AgInZnGeTe4 (I-4)

This crystal was built from AgCuZnGeTe4 (I-4) by replacing Cu by In.

The geometry is from r2SCAN (VASP, 520 eV cutoff) under symmetry constraints. Single-point runs followed with the hybrid HSE06 (VASP). Values from PBEsol (GPAW) and the machine-learned potential PET-OMAD-S follow a separate relaxation.

Computing times, on virtual CPUs of a shared Intel Xeon server
Method | k-points | One run
r2SCAN (VASP) | 8×8×8 | not given
r2SCAN (GPAW) | 8×8×8 | 8.5 min on 8 CPUs
PBEsol (GPAW) | 8×8×8 | 2.7 min on 6 CPUs
HSE06 (VASP) | 5×5×5 | not given
PET-OMAD-S | n/a | under 1 s on 1 CPU
One run is the wall time to compute the 8-atom cell from scratch, at fixed geometry with those k-points, plus any analysis of its bands, orbitals and charges, which differs between methods.

Spin-orbit coupling is left out of the properties listed below, though the crystal holds Te.

The crystal is tetragonal (I-4). Its primitive cell in extended XYZ format, in Å:
8
Lattice="3.2669 -3.2669 6.2963 -3.2669 3.2669 6.2963 -3.2669 -3.2669 -6.2963" pbc="T T T"
In 0 0 6.296
Zn -3.267 0 3.148
Ge 0 -3.267 3.148
Ag 0 0 0
Te -4.796 -1.517 1.596
Te -1.517 -1.738 -1.596
Te 1.529 -1.75 7.893
Te -1.75 -1.529 4.7

Zn has 4 Te at 2.65 Å; In has 4 Te at 2.82 Å; Ag has 4 Te at 2.81 Å.

Property | Method and value
Band gap (eV) | r2SCAN gives 0.72, HSE06 gives 1.04, PBEsol gives 0.36
Formation energy (eV/atom) | r2SCAN gives −0.240, PBEsol gives −0.127, PET-OMAD-S gives −0.126
Volume per atom (Å³) | r2SCAN gives 33.60, PBEsol gives 32.46, PET-OMAD-S gives 32.76
Harmonic-mean electron mass (m_e) | r2SCAN gives 0.287
Harmonic-mean hole mass (m_e) | r2SCAN gives 0.45

In r2SCAN the gap is indirect; the valence edge is mainly Te p; the conduction edge is mainly In s and Te p.

At 0 K, PET-OMAD-S finds it unstable against strain.